Relaxed structures: KAlSiO4

Biaxial strain was applied to KAlSiO4 in the (001) plane. Positive strain is tensile. Indices refer to the conventional cell of the ordered crystal (I-4). The atoms and the rest of the lattice relaxed, so that the only stress is the imposed one.

KAlSiO4 (I-4), relaxed in HSE06 (VASP):
{"group": "I-4", "cell": {"a": 5.338, "c": 7.619}, "sites": [["Al", "2b", 0, 0, 0.5], ["K", "2a", 0, 0, 0], ["O", "8g", 0.0689, 0.2602, 0.6297], ["Si", "2d", 0, 0.5, 0.75]]}

KAlSiO4 (I-4), relaxed in PBEsol (VASP):
{"group": "I-4", "cell": {"a": 5.328, "c": 7.613}, "sites": [["Al", "2b", 0, 0, 0.5], ["K", "2a", 0, 0, 0], ["O", "8g", 0.0784, 0.26, 0.6295], ["Si", "2d", 0, 0.5, 0.75]]}

KAlSiO4 (I-4), relaxed in LDA (Quantum ESPRESSO):
{"group": "I-4", "cell": {"a": 5.249, "c": 7.497}, "sites": [["Al", "2b", 0, 0, 0.5], ["K", "2a", 0, 0, 0], ["O", "8g", 0.088, 0.2604, 0.6296], ["Si", "2d", 0, 0.5, 0.75]]}

KAlSiO4 (I-4), -0.5% biaxial strain in the (001) plane, relaxed in HSE06 (VASP):
{"group": "I-4", "cell": {"a": 5.312, "c": 7.651}, "sites": [["Al", "2b", 0, 0, 0.5], ["K", "2a", 0, 0, 0], ["O", "8g", 0.0711, 0.26, 0.6298], ["Si", "2d", 0, 0.5, 0.75]]}

KAlSiO4 (I-4), -0.5% biaxial strain in the (001) plane, relaxed in PBEsol (VASP):
{"group": "I-4", "cell": {"a": 5.302, "c": 7.647}, "sites": [["Al", "2b", 0, 0, 0.5], ["K", "2a", 0, 0, 0], ["O", "8g", 0.0802, 0.2598, 0.6297], ["Si", "2d", 0, 0.5, 0.75]]}

KAlSiO4 (I-4), -0.5% biaxial strain in the (001) plane, relaxed in r2SCAN (VASP):
{"group": "I-4", "cell": {"a": 5.299, "c": 7.631}, "sites": [["Al", "2b", 0, 0, 0.5], ["K", "2a", 0, 0, 0], ["O", "8g", 0.075, 0.2597, 0.6298], ["Si", "2d", 0, 0.5, 0.75]]}

KAlSiO4 (I-4), -1% biaxial strain in the (001) plane, relaxed in HSE06 (VASP):
{"group": "I-4", "cell": {"a": 5.285, "c": 7.684}, "sites": [["Al", "2b", 0, 0, 0.5], ["K", "2a", 0, 0, 0], ["O", "8g", 0.0733, 0.2598, 0.63], ["Si", "2d", 0, 0.5, 0.75]]}

KAlSiO4 (I-4), -1% biaxial strain in the (001) plane, relaxed in PBEsol (VASP):
{"group": "I-4", "cell": {"a": 5.275, "c": 7.682}, "sites": [["Al", "2b", 0, 0, 0.5], ["K", "2a", 0, 0, 0], ["O", "8g", 0.0821, 0.2596, 0.6299], ["Si", "2d", 0, 0.5, 0.75]]}

KAlSiO4 (I-4), -1% biaxial strain in the (001) plane, relaxed in r2SCAN (VASP):
{"group": "I-4", "cell": {"a": 5.273, "c": 7.664}, "sites": [["Al", "2b", 0, 0, 0.5], ["K", "2a", 0, 0, 0], ["O", "8g", 0.077, 0.2595, 0.63], ["Si", "2d", 0, 0.5, 0.75]]}

KAlSiO4 (I-4), -1.5% biaxial strain in the (001) plane, relaxed in HSE06 (VASP):
{"group": "I-4", "cell": {"a": 5.259, "c": 7.718}, "sites": [["Al", "2b", 0, 0, 0.5], ["K", "2a", 0, 0, 0], ["O", "8g", 0.0753, 0.2596, 0.6302], ["Si", "2d", 0, 0.5, 0.75]]}

KAlSiO4 (I-4), -1.5% biaxial strain in the (001) plane, relaxed in PBEsol (VASP):
{"group": "I-4", "cell": {"a": 5.248, "c": 7.717}, "sites": [["Al", "2b", 0, 0, 0.5], ["K", "2a", 0, 0, 0], ["O", "8g", 0.0839, 0.2593, 0.6301], ["Si", "2d", 0, 0.5, 0.75]]}

KAlSiO4 (I-4), -1.5% biaxial strain in the (001) plane, relaxed in r2SCAN (VASP):
{"group": "I-4", "cell": {"a": 5.246, "c": 7.699}, "sites": [["Al", "2b", 0, 0, 0.5], ["K", "2a", 0, 0, 0], ["O", "8g", 0.0789, 0.2593, 0.6302], ["Si", "2d", 0, 0.5, 0.75]]}

KAlSiO4 (I-4), -1.5% biaxial strain in the (001) plane, relaxed in LDA (Quantum ESPRESSO):
{"group": "I-4", "cell": {"a": 5.171, "c": 7.612}, "sites": [["Al", "2b", 0, 0, 0.5], ["K", "2a", 0, 0, 0], ["O", "8g", 0.0925, 0.2597, 0.6303], ["Si", "2d", 0, 0.5, 0.75]]}

KAlSiO4 (I-4), -1.5% biaxial strain in the (001) plane, other dimensions held, relaxed in HSE06 (VASP):
{"group": "I-4", "cell": {"a": 5.259, "c": 7.619}, "sites": [["Al", "2b", 0, 0, 0.5], ["K", "2a", 0, 0, 0], ["O", "8g", 0.0791, 0.2597, 0.6301], ["Si", "2d", 0, 0.5, 0.75]]}

KAlSiO4 (I-4), -1.5% biaxial strain in the (001) plane, other dimensions held, relaxed in PBEsol (VASP):
{"group": "I-4", "cell": {"a": 5.248, "c": 7.614}, "sites": [["Al", "2b", 0, 0, 0.5], ["K", "2a", 0, 0, 0], ["O", "8g", 0.0876, 0.2594, 0.6301], ["Si", "2d", 0, 0.5, 0.75]]}

KAlSiO4 (I-4), -1.5% biaxial strain in the (001) plane, other dimensions held, relaxed in r2SCAN (VASP):
{"group": "I-4", "cell": {"a": 5.246, "c": 7.598}, "sites": [["Al", "2b", 0, 0, 0.5], ["K", "2a", 0, 0, 0], ["O", "8g", 0.0827, 0.2594, 0.6301], ["Si", "2d", 0, 0.5, 0.75]]}
